Relaxed structures: Ca2ScVO6

Biaxial strain was applied to Ca2ScVO6 in the (001) plane. Positive strain is tensile. The atoms and the rest of the lattice relaxed, so that the only stress is the imposed one.

Ca2ScVO6 (I4/m), -2% biaxial strain in the (001) plane, relaxed in PBE (Quantum ESPRESSO):
{"group": "I4/m", "cell": {"a": 5.336, "c": 8.006}, "sites": [["Ca", "4d", 0, 0.5, 0.25], ["O", "4e", 0, 0, 0.2397], ["O", "8h", 0.1686, 0.6952, 0], ["Sc", "2b", 0, 0, 0.5], ["V", "2a", 0, 0, 0]]}

Ca2ScVO6 (I4/m), -1% biaxial strain in the (001) plane, relaxed in PBE (Quantum ESPRESSO):
{"group": "I4/m", "cell": {"a": 5.391, "c": 7.95}, "sites": [["Ca", "4d", 0, 0.5, 0.25], ["O", "4e", 0, 0, 0.2392], ["O", "8h", 0.1709, 0.6974, 0], ["Sc", "2b", 0, 0, 0.5], ["V", "2a", 0, 0, 0]]}

Ca2ScVO6 (I4/m), +1% biaxial strain in the (001) plane, relaxed in PBE (Quantum ESPRESSO):
{"group": "I4/m", "cell": {"a": 5.5, "c": 7.846}, "sites": [["Ca", "4d", 0, 0.5, 0.25], ["O", "4e", 0, 0, 0.2382], ["O", "8h", 0.1751, 0.7013, 0], ["Sc", "2b", 0, 0, 0.5], ["V", "2a", 0, 0, 0]]}

Ca2ScVO6 (I4/m), +2% biaxial strain in the (001) plane, relaxed in PBE (Quantum ESPRESSO):
{"group": "I4/m", "cell": {"a": 5.554, "c": 7.8}, "sites": [["Ca", "4d", 0, 0.5, 0.25], ["O", "4e", 0, 0, 0.2377], ["O", "8h", 0.1769, 0.7029, 0], ["Sc", "2b", 0, 0, 0.5], ["V", "2a", 0, 0, 0]]}

Ca2ScVO6 (I4/m), +2% biaxial strain in the (001) plane, other dimensions held, relaxed in PBE (Quantum ESPRESSO):
{"group": "I4/m", "cell": {"a": 5.554, "c": 7.897}, "sites": [["Ca", "4d", 0, 0.5, 0.25], ["O", "4e", 0, 0, 0.2377], ["O", "8h", 0.1763, 0.7031, 0], ["Sc", "2b", 0, 0, 0.5], ["V", "2a", 0, 0, 0]]}
